Monoclinic AgGaNI from first principles

AgGaNI was modelled from AgGaNCl (Cc; itself made from AgGaS2 by substitution) by replacing Cl by I.

How was it computed?
PBE: plane-wave DFT (VASP), gave the structure
PBE0@PBE: hybrid DFT (GPAW), at the PBE geometry
PET-MAD-S 1.6: machine-learned potential, relaxed for itself
r2SCAN: meta-GGA DFT (VASP), at the PBE geometry

Computing times, on virtual CPUs of a shared server
Method | k-points | One run
PBE (VASP) | 6×6×6 | not given
r2SCAN (VASP) | 6×6×6 | not given
PBE0@PBE (GPAW) | 3×3×3 | 3.2 min on 4 CPUs
PET-MAD-S 1.6 | n/a | under 1 s on 1 CPU
One run is the wall time to compute the 8-atom cell from scratch, at fixed geometry with those k-points, plus any analysis of its bands, orbitals and charges, which differs between methods.

Spin-orbit coupling is left out of the properties listed below, though the crystal holds I. The formation energy's elemental references include the I2 molecule.

Where are the atoms?
The crystal is monoclinic, Cc (No. 9), with a = 8.778 Å, b = 8.606 Å, c = 6.068 Å, β = 128.2°. Its sites are N 4a (0.351, 0.099, 0.738); I 4a (0.413, 0.353, 0.271); Ga 4a (0.322, 0.067, 0.016); Ag 4a (0.116, 0.264, 0.450). Ga has 2 I at 2.75 to 3.00 and 2 N at 1.87 to 1.88 Å.

What does the calculation predict?
Property | Method and value
Band gap (eV) | PBE gives 0.95, PBE0@PBE gives 2.66, r2SCAN gives 1.27
Formation energy (eV/atom) | PBE gives −0.011, PET-MAD-S 1.6 gives −0.129
Volume per atom (Å³) | PBE gives 22.52, PET-MAD-S 1.6 gives 21.64
Bulk modulus (GPa) | PET-MAD-S 1.6 gives 46
Harmonic-mean electron mass (m_e) | PBE gives 0.229

In PBE the gap is indirect; the valence edge is mainly Ag d and I p.

What is known of its stability?
At 0 K, PET-MAD-S 1.6 finds no imaginary vibration in a supercell of 64 atoms.